Computed properties of Ca2WTeO8 (I-4)

Ca2WTeO8 was derived from BaWO4 (I41/a) by replacing 50% of the W by Te in an ordered pattern, then replacing Ba by Ca.

Method
The geometry is from r2SCAN (VASP, 520 eV cutoff) under symmetry constraints. Single-point runs followed with the hybrid HSE06@PBE (GPAW). Values from PBEsol (GPAW) and the machine-learned potential SevenNet-0 follow a separate relaxation.

Computing times, on virtual CPUs of a shared server
Method | k-points | One run
r2SCAN (VASP) | 5×5×5 | not given
r2SCAN (GPAW) | 5×5×5 | 16 min on 6 CPUs
PBEsol (GPAW) | 5×5×5 | 6.4 min on 2 CPUs
LAK (VASP) | 5×5×5 | not given
HSE06@PBE (GPAW) | 3×3×3 | 3.1 min on 4 CPUs
SevenNet-0 | n/a | under 1 s on 1 CPU
One run is the wall time to compute the 12-atom cell from scratch, at fixed geometry with those k-points, plus any analysis of its bands, orbitals and charges, which differs between methods.

Spin-orbit coupling is left out of the properties listed below, though the crystal holds Te and W.

Structure
The crystal is tetragonal (I-4). Its primitive cell in fractional coordinates:
a, b, c = 5.263, 5.263, 6.791 Å; α, β, γ = 67.2°, 67.2°, 90°
O 0.072 0.6729 0.1709
O 0.7571 0.1562 0.1709
O 0.5003 0.5939 0.3267
O 0.4061 0.827 0.6733
O 0.8438 0.928 0.8291
O 0.3271 0.2429 0.8291
O 0.9206 0.4997 0.6733
O 0.173 0.0795 0.3267
Ca 0.75 0.25 0.5
Ca 0.5 0.5 0
Te 0.25 0.75 0.5
W 0 0 0

Ca has 8 O at 2.44 to 2.46 Å; Te has 4 O at 1.83 Å; W has 4 O at 1.80 Å.

Properties
Band gap (eV): r2SCAN gives 3.64, HSE06@PBE gives 4.79, PBEsol gives 2.93
Formation energy (eV/atom): r2SCAN gives −2.421, PBEsol gives −2.267
Volume per atom (Å³): r2SCAN gives 13.11, PBEsol gives 12.83, SevenNet-0 gives 13.66
Bulk modulus (GPa): SevenNet-0 gives 69
Harmonic-mean electron mass (m_e): r2SCAN gives 1.170, PBEsol gives 1.119

In r2SCAN the gap is nearly direct; the valence edge is mainly O p; the conduction edge is mainly O p and Te s.

Stability
At 0 K, SevenNet-0 finds no imaginary vibration in a supercell of 48 atoms.